Relaxed structures: La2PdNiCu

Films of La2PdNiCu were cut with (001), (010) or (110) faces. Each has the bulk's composition, and bare surfaces. Indices refer to the conventional cell of the ordered crystal (P21/m). The in-plane lattice was held at the bulk's, and all atoms relaxed.

The (001) surface of La2PdNiCu (P21/m), 14.0 Å film, relaxed in PBEsol:
20
Lattice="7.2137 0 0 0 4.1342 0 0 0 25.6137" pbc="T T F"
Ni 6.322 3.101 6.779
La 0.909 1.034 6.863
La 4.707 1.034 7.646
Pd 2.527 3.101 8.257
Cu 7.193 3.101 8.982
Cu 1.671 1.034 9.786
Pd 6.24 1.034 10.301
La 4.042 3.101 10.676
La 0.638 3.101 11.852
Ni 2.592 1.034 12.169
Ni 3.131 3.101 13.445
La 5.084 1.034 13.762
La 1.68 1.034 14.937
Pd 6.696 3.101 15.313
Cu 4.051 3.101 15.828
Cu 5.743 1.034 16.632
Pd 3.195 1.034 17.357
La 1.015 3.101 17.967
Ni 6.614 1.034 18.834
La 4.813 3.101 18.75

The (010) surface of La2PdNiCu (P21/m), 14.5 Å film, relaxed in PBEsol:
35
Lattice="7.5622 0.0001 0 -2.768 6.6615 0 0 0 25.4026" pbc="T T F"
La 3.704 2.3 6.505
La 3.43 6.456 6.53
Pd 0.402 2.168 6.669
Ni 0.493 6.101 6.667
Cu -1.224 4.261 6.803
Pd 4.313 4.467 8.419
Ni 4.342 0.567 8.514
Cu 6.082 2.337 8.512
La 1.459 0.239 8.627
La 1.056 4.19 8.577
La 3.876 2.491 10.627
Cu -1.345 4.383 10.593
Ni 0.521 6.154 10.633
La 3.346 6.449 10.629
Pd 0.255 2.21 10.659
La 1.457 0.284 12.701
Ni 4.267 0.53 12.701
Cu 6.079 2.353 12.701
La 0.928 4.213 12.701
Pd 4.471 4.529 12.701
Pd 0.255 2.21 14.743
La 3.876 2.491 14.775
Cu -1.345 4.383 14.809
Ni 0.521 6.154 14.77
La 3.346 6.449 14.774
La 1.459 0.239 16.776
La 1.056 4.19 16.825
Ni 4.342 0.567 16.889
Cu 6.082 2.337 16.89
Pd 4.313 4.467 16.984
Cu -1.224 4.261 18.599
Pd 0.402 2.168 18.734
Ni 0.493 6.101 18.736
La 3.704 2.3 18.898
La 3.43 6.456 18.873

The (010) surface of La2PdNiCu (P21/m), 14.5 Å film, relaxed in r2SCAN:
35
Lattice="7.7185 -0.0505 0 -2.8697 6.7618 0 0 0 25.4026" pbc="T T F"
La 3.77 2.268 6.42
La 3.446 6.492 6.454
Pd 0.377 2.183 6.604
Ni 0.478 6.123 6.608
Cu -1.262 4.295 6.742
Pd 4.39 4.5 8.323
Ni 4.402 0.545 8.432
Cu 6.176 2.295 8.409
La 1.038 4.215 8.533
La 1.501 0.222 8.575
Pd 0.168 2.242 10.627
La 4.002 2.535 10.582
Cu -1.363 4.505 10.605
Ni 0.526 6.268 10.605
La 3.344 6.515 10.601
La 1.504 0.316 12.701
Ni 4.313 0.521 12.701
Cu 6.168 2.341 12.701
La 0.897 4.251 12.701
Pd 4.568 4.584 12.701
Pd 0.168 2.242 14.775
La 4.002 2.535 14.82
Cu -1.363 4.505 14.798
Ni 0.526 6.268 14.797
La 3.344 6.515 14.802
La 1.501 0.222 16.827
La 1.038 4.215 16.87
Ni 4.402 0.545 16.971
Cu 6.176 2.295 16.994
Pd 4.39 4.5 17.079
Cu -1.262 4.295 18.66
Pd 0.377 2.183 18.799
Ni 0.478 6.123 18.794
La 3.446 6.492 18.948
La 3.77 2.268 18.983

The (110) surface of La2PdNiCu (P21/m), 14.1 Å film, relaxed in PBEsol:
40
Lattice="7.5622 0.0001 0 -2.768 7.8401 0 0 0 26.5096" pbc="T T F"
La 3.93 1.446 6.732
Pd 0.727 1.432 6.837
La -1.374 6.464 7.305
Ni 1.375 6.832 7.558
Cu 6.365 3.051 7.81
Cu 6.195 0.375 8.242
Ni 0.487 4.701 8.535
La 3.192 4.864 8.658
Pd 4.452 2.192 9.402
La 1.042 1.879 9.461
Pd 4.979 6.916 9.984
La 1.1 7.237 10.181
La -1.324 4.297 10.674
Ni 1.517 4.506 10.871
Cu 6.222 1.007 11.206
Cu 3.327 5.998 11.873
Ni 0.485 2.536 12.126
La 3.368 2.779 12.243
La -1.824 7.597 12.852
Pd 1.665 7.839 12.997
Pd 5.156 4.782 13.513
La 1.082 5.024 13.658
La 6.22 2.001 14.266
Ni 1.542 2.244 14.384
Cu 3.493 6.622 14.637
Cu 3.367 3.773 15.304
Ni 0.509 0.274 15.638
La 3.35 0.483 15.835
La -1.842 5.383 16.328
Pd 1.841 5.704 16.526
La 0.984 2.902 17.049
Pd 5.136 2.588 17.108
La 3.628 7.756 17.852
Ni 1.539 0.079 17.975
Cu 3.394 4.406 18.267
Cu 3.223 1.729 18.699
Ni 5.446 5.788 18.951
La 0.632 6.156 19.204
Pd 1.299 3.348 19.673
La 5.658 3.334 19.778

The (110) surface of La2PdNiCu (P21/m), 14.1 Å film, relaxed in r2SCAN:
40
Lattice="7.7185 -0.0429 0 -2.8697 7.9568 0 0 0 26.5096" pbc="T T F"
La 4.057 1.396 6.658
Pd 0.777 1.416 6.757
La -1.426 6.527 7.232
Ni 1.367 6.903 7.478
Cu 6.568 3.058 7.739
Cu 6.365 0.283 8.046
Ni 0.502 4.794 8.515
La 3.177 4.837 8.571
Pd 4.648 2.212 9.335
La 1.008 1.836 9.419
Pd 4.908 6.938 9.918
La 1.208 7.36 10.124
La -1.348 4.395 10.642
Ni 1.511 4.547 10.85
Cu 6.37 1.044 11.264
Cu 3.347 6.016 11.871
Ni 0.524 2.588 12.115
La 3.412 2.783 12.212
La -1.928 7.692 12.831
Pd 1.675 7.928 12.992
Pd 5.214 4.816 13.517
La 1.099 5.095 13.679
La 6.347 2.004 14.298
Ni 1.517 2.242 14.395
Cu 3.543 6.728 14.639
Cu 3.389 3.744 15.246
Ni 0.53 0.283 15.66
La 3.388 0.436 15.868
La 5.682 5.384 16.386
Pd 1.981 5.806 16.591
La 1.033 2.995 17.091
Pd 5.111 2.575 17.175
La 3.713 7.907 17.938
Ni 1.538 0.036 17.995
Cu 3.394 4.504 18.463
Cu 3.192 1.729 18.771
Ni 5.523 5.841 19.032
La 0.597 6.26 19.278
Pd 1.264 3.414 19.753
La 5.703 3.391 19.852
